Relaxed structures: Sc2TaNbO8

In Sc2TaNbO8 at 12 GPa, every Sc atom was replaced by Al or V. Each began in the structure of Sc2TaNbO8, and the atoms and the lattice relaxed at 12 GPa within its symmetry.

Sc2TaNbO8 (Pnc2), at 12 GPa, relaxed in PBEsol (Quantum ESPRESSO):
{"group": "Pnc2", "cell": {"a": 4.93, "b": 4.423, "c": 11.934}, "sites": [["Nb", "2a", 0, 0, 0.8285], ["O", "4c", 0.1571, 0.75, 0.4379], ["O", "4c", 0.1803, 0.7376, 0.1968], ["O", "4c", 0.3198, 0.2375, 0.3028], ["O", "4c", 0.3416, 0.2493, 0.0611], ["Sc", "2a", 0, 0, 0.572], ["Sc", "2b", 0.5, 0, 0.4295], ["Ta", "2b", 0.5, 0, 0.1728]]}

Sc2TaNbO8 (Pnc2), at 12 GPa, relaxed in r2SCAN (VASP):
{"group": "Pnc2", "cell": {"a": 4.969, "b": 4.452, "c": 12.025}, "sites": [["Nb", "2a", 0, 0, 0.8282], ["O", "4c", 0.1575, 0.7493, 0.9382], ["O", "4c", 0.1815, 0.7392, 0.1956], ["O", "4c", 0.3217, 0.2364, 0.3028], ["O", "4c", 0.3421, 0.2485, 0.062], ["Sc", "2a", 0, 0, 0.572], ["Sc", "2b", 0.5, 0, 0.43], ["Ta", "2b", 0.5, 0, 0.1725]]}

Al2TaNbO8 (Pnc2), at 12 GPa, relaxed in PBEsol (Quantum ESPRESSO):
{"group": "Pnc2", "cell": {"a": 4.697, "b": 4.405, "c": 11.134}, "sites": [["Al", "2a", 0, 0, 0.5661], ["Al", "2b", 0.5, 0, 0.4349], ["Nb", "2a", 0, 0, 0.8328], ["O", "4c", 0.166, 0.7304, 0.1874], ["O", "4c", 0.1739, 0.7334, 0.9432], ["O", "4c", 0.3253, 0.2336, 0.5559], ["O", "4c", 0.3338, 0.2303, 0.3123], ["Ta", "2b", 0.5, 0, 0.1684]]}

V2TaNbO8 (Pnc2), at 12 GPa, spin-polarized, relaxed in PBEsol (Quantum ESPRESSO):
{"group": "Pnc2", "cell": {"a": 4.759, "b": 4.502, "c": 11.334}, "sites": [["Nb", "2a", 0, 0, 0.8227], ["O", "4c", 0.1701, 0.7456, 0.9377], ["O", "4c", 0.1709, 0.7334, 0.1867], ["O", "4c", 0.3286, 0.2469, 0.5621], ["O", "4c", 0.3303, 0.2329, 0.3126], ["Ta", "2b", 0.5, 0, 0.1786], ["V", "2a", 0, 0, 0.5588], ["V", "2b", 0.5, 0, 0.4417]]}

V2TaNbO8 (Pnc2), at 12 GPa, spin-polarized, relaxed in r2SCAN (VASP):
{"group": "Pnc2", "cell": {"a": 4.785, "b": 4.516, "c": 11.525}, "sites": [["Nb", "2a", 0, 0, 0.8246], ["O", "4c", 0.1711, 0.747, 0.9386], ["O", "4c", 0.1738, 0.7325, 0.1881], ["O", "4c", 0.3281, 0.2493, 0.5623], ["O", "4c", 0.33, 0.2293, 0.31], ["Ta", "2b", 0.5, 0, 0.1762], ["V", "2a", 0, 0, 0.5604], ["V", "2b", 0.5, 0, 0.4408]]}
